Relaxed structures: Zr2C

Films of Zr2C with (001) faces were cut to different thicknesses. Each has the bulk's composition, and bare surfaces. The in-plane lattice was held at the bulk's, and all atoms relaxed.

Zr2C (Fd-3m), relaxed in r2SCAN:
{"group": "Fd-3m", "origin": 2, "cell": {"a": 9.428}, "sites": [["C", "16c", 0, 0, 0], ["Zr", "32e", 0.0068, 0.0068, 0.2432]]}

Zr2C (Fd-3m), relaxed in PBEsol:
{"group": "Fd-3m", "origin": 2, "cell": {"a": 9.331}, "sites": [["C", "16c", 0, 0, 0], ["Zr", "32e", 0.0063, 0.0063, 0.2437]]}

Zr2C (Fd-3m), relaxed in r2SCAN+SOC:
{"group": "Fd-3m", "origin": 2, "cell": {"a": 9.428}, "sites": [["C", "16c", 0, 0, 0], ["Zr", "32e", 0.0068, 0.0068, 0.2432]]}

The (001) surface of Zr2C (Fd-3m), 4.7 Å film, relaxed in r2SCAN:
12
Lattice="6.667 0 0 0 6.667 0 0 0 15.4499" pbc="T T F"
C 1.672 3.334 6.529
C 4.995 3.334 6.529
Zr 0 1.76 6.632
Zr 0 4.907 6.632
Zr 3.334 1.798 6.693
Zr 3.334 4.869 6.693
Zr 1.535 0 8.757
Zr 5.132 0 8.757
Zr 1.573 3.334 8.818
Zr 5.094 3.334 8.818
C 0 1.662 8.921
C 0 5.005 8.921

The (001) surface of Zr2C (Fd-3m), 4.7 Å film, relaxed in PBEsol:
12
Lattice="6.5983 0 0 0 6.5983 0 0 0 15.4499" pbc="T T F"
C 1.658 3.299 6.539
C 4.941 3.299 6.539
Zr 0 1.737 6.642
Zr 0 4.862 6.642
Zr 3.299 1.77 6.699
Zr 3.299 4.829 6.699
Zr 1.53 0 8.751
Zr 5.069 0 8.751
Zr 1.562 3.299 8.808
Zr 5.036 3.299 8.808
C 0 1.642 8.91
C 0 4.957 8.91

The (001) surface of Zr2C (Fd-3m), 4.7 Å film, relaxed in r2SCAN+SOC:
12
Lattice="6.6666 0 0 0 6.6666 0 0 0 15.4499" pbc="T T F"
C 1.672 3.333 6.528
C 4.995 3.333 6.528
Zr 0 1.76 6.632
Zr 0 4.906 6.632
Zr 3.333 1.798 6.693
Zr 3.333 4.868 6.693
Zr 1.535 0 8.757
Zr 5.132 0 8.757
Zr 1.573 3.333 8.818
Zr 5.093 3.333 8.818
C 0 1.661 8.922
C 0 5.005 8.922

The (001) surface of Zr2C (Fd-3m), 7.0 Å film, relaxed in r2SCAN:
18
Lattice="6.667 0 0 0 6.667 0 0 0 17.7827" pbc="T T F"
C 1.681 3.334 6.533
C 4.986 3.334 6.533
Zr 3.334 1.806 6.65
Zr 3.334 4.861 6.65
Zr 0 1.781 6.66
Zr 0 4.886 6.66
Zr 1.594 0 8.887
Zr 5.073 0 8.887
C 0 1.667 8.891
Zr 1.594 3.334 8.896
Zr 5.073 3.334 8.896
C 0 5 8.891
Zr 3.334 1.527 11.133
Zr 0 1.552 11.123
Zr 0 5.115 11.123
Zr 3.334 5.14 11.133
C 1.681 0 11.249
C 4.986 0 11.249

The (001) surface of Zr2C (Fd-3m), 7.0 Å film, relaxed in PBEsol:
18
Lattice="6.5983 0 0 0 6.5983 0 0 0 17.7827" pbc="T T F"
C 1.661 3.299 6.562
C 4.937 3.299 6.562
Zr 0 1.756 6.677
Zr 3.299 1.777 6.68
Zr 0 4.843 6.677
Zr 3.299 4.821 6.68
Zr 1.584 0 8.887
Zr 5.014 0 8.887
C 0 1.65 8.891
Zr 1.584 3.299 8.896
Zr 5.014 3.299 8.896
C 0 4.949 8.891
Zr 0 1.543 11.106
Zr 3.299 1.522 11.103
Zr 0 5.055 11.106
Zr 3.299 5.077 11.103
C 1.661 0 11.22
C 4.937 0 11.22

The (001) surface of Zr2C (Fd-3m), 7.0 Å film, relaxed in r2SCAN+SOC:
18
Lattice="6.6666 0 0 0 6.6666 0 0 0 17.7827" pbc="T T F"
C 1.681 3.333 6.533
C 4.986 3.333 6.533
Zr 3.333 1.806 6.65
Zr 3.333 4.861 6.65
Zr 0 1.781 6.66
Zr 0 4.886 6.66
Zr 1.594 0 8.887
Zr 5.073 0 8.887
C 0 1.667 8.891
Zr 1.594 3.333 8.896
Zr 5.073 3.333 8.896
C 0 5 8.891
Zr 3.333 1.527 11.133
Zr 0 1.553 11.123
Zr 0 5.114 11.123
Zr 3.333 5.139 11.133
C 1.681 0 11.249
C 4.986 0 11.249

The (001) surface of Zr2C (Fd-3m), 9.3 Å film, relaxed in r2SCAN:
24
Lattice="6.667 0 0 0 6.667 0 0 0 20.1156" pbc="T T F"
C 1.688 3.334 6.494
C 4.979 3.334 6.494
Zr 0 1.777 6.645
Zr 0 4.89 6.645
Zr 3.334 1.811 6.65
Zr 3.334 4.856 6.65
Zr 1.588 3.334 8.845
Zr 5.079 3.334 8.845
Zr 1.563 0 8.919
Zr 5.104 0 8.919
C 0 1.679 8.898
C 0 4.988 8.898
C 1.679 0 11.217
C 4.988 0 11.217
Zr 0 1.563 11.196
Zr 0 5.104 11.196
Zr 3.334 1.588 11.27
Zr 3.334 5.079 11.27
Zr 1.777 0 13.471
Zr 4.89 0 13.471
Zr 1.811 3.334 13.465
Zr 4.856 3.334 13.465
C 3.334 1.688 13.622
C 3.334 4.979 13.622

The (001) surface of Zr2C (Fd-3m), 9.3 Å film, relaxed in PBEsol:
24
Lattice="6.5983 0 0 0 6.5983 0 0 0 20.1156" pbc="T T F"
C 1.667 3.299 6.538
C 4.931 3.299 6.538
Zr 0 1.754 6.675
Zr 3.299 1.781 6.685
Zr 0 4.845 6.675
Zr 3.299 4.817 6.685
Zr 1.559 0 8.929
Zr 5.039 0 8.929
C 0 1.659 8.911
Zr 1.578 3.299 8.863
Zr 5.02 3.299 8.863
C 0 4.939 8.911
C 1.659 0 11.204
C 4.939 0 11.204
Zr 0 1.559 11.186
Zr 0 5.039 11.186
Zr 3.299 1.578 11.252
Zr 3.299 5.02 11.252
Zr 1.754 0 13.44
Zr 4.845 0 13.44
Zr 1.781 3.299 13.431
Zr 4.817 3.299 13.431
C 3.299 1.667 13.578
C 3.299 4.931 13.578

The (001) surface of Zr2C (Fd-3m), 9.3 Å film, relaxed in r2SCAN+SOC:
24
Lattice="6.6666 0 0 0 6.6666 0 0 0 20.1156" pbc="T T F"
C 1.689 3.333 6.494
C 4.978 3.333 6.494
Zr 0 1.778 6.645
Zr 0 4.889 6.645
Zr 3.333 1.81 6.651
Zr 3.333 4.856 6.651
Zr 1.588 3.333 8.846
Zr 5.079 3.333 8.846
Zr 1.563 0 8.919
Zr 5.103 0 8.919
C 0 1.679 8.899
C 0 4.987 8.899
C 1.679 0 11.217
C 4.987 0 11.217
Zr 0 1.563 11.196
Zr 0 5.103 11.196
Zr 3.333 1.588 11.27
Zr 3.333 5.079 11.27
Zr 1.778 0 13.471
Zr 4.889 0 13.471
Zr 1.81 3.333 13.465
Zr 4.856 3.333 13.465
C 3.333 1.689 13.621
C 3.333 4.978 13.621
